Computed properties of SrSn4Se5 (Immm)

The starting structure is a calculated one from the Alexandria database (agm006126091).

The geometry is from HSE06 (our DFT code, 420 eV cutoff) under symmetry constraints. Single-point runs followed with OFR2 (VASP). Values from r2SCAN (our DFT code) and the machine-learned potential PET-MAD-S 1.6 follow a separate relaxation.

Computing times, on virtual CPUs of a shared AMD EPYC server
Method | k-points | One run
HSE06 (our DFT code) | 6×6×6 | 66 s on 12 CPUs
r2SCAN (our DFT code) | 6×6×6 | 1.8 min on 1 CPU
OFR2 (VASP) | 6×6×6 | not given
PET-MAD-S 1.6 | n/a | under 1 s on 1 CPU
One run is the wall time to compute the 10-atom cell from scratch, at fixed geometry with those k-points, plus any analysis of its bands, orbitals and charges, which differs between methods.

OFR2 is an orbital-free form of r2SCAN, made for metals, which takes the density's Laplacian in place of the kinetic energy density. OFR2 typically makes a semiconductor's gap 1.0 eV too narrow.

Band gap (eV): HSE06 gives 0.48, r2SCAN gives 0.34, OFR2 gives 0.28
Formation energy (eV/atom): HSE06 gives −0.752, r2SCAN gives −0.786, PET-MAD-S 1.6 gives −0.799
Volume per atom (Å³): HSE06 gives 28.12, r2SCAN gives 28.18, PET-MAD-S 1.6 gives 28.19
Harmonic-mean electron mass (m_e): r2SCAN gives 0.150
Harmonic-mean hole mass (m_e): r2SCAN gives 0.10
Highest TO phonon at Γ (cm⁻¹): r2SCAN gives 179, PET-MAD-S 1.6 gives 179

In HSE06 the gap is indirect.

At 0 K, PBEsol in our DFT code finds no imaginary vibration at the zone centre, though r2SCAN finds it unstable, with imaginary vibration at the zone centre (down to 60i cm⁻¹).

The crystal is orthorhombic (Immm). Its primitive cell in POSCAR format:
SrSn4Se5
1.0
-4.2998 0 0
0 6.0719 0
2.1499 -3.036 -10.7722
Se Sr Sn
5 1 4
Direct
0 0.5 0
0.3961 0.8961 0.7922
0.6039 0.1039 0.2078
0.1986 0.6986 0.3973
0.8014 0.3014 0.6027
0 0 0
0.7982 0.7982 0.5964
0.2018 0.2018 0.4036
0.6011 0.6011 0.2021
0.3989 0.3989 0.7979

Sr has 6 Se at 3.04 to 3.10 Å; Sn has 6 Se at 3.01 to 3.06 Å.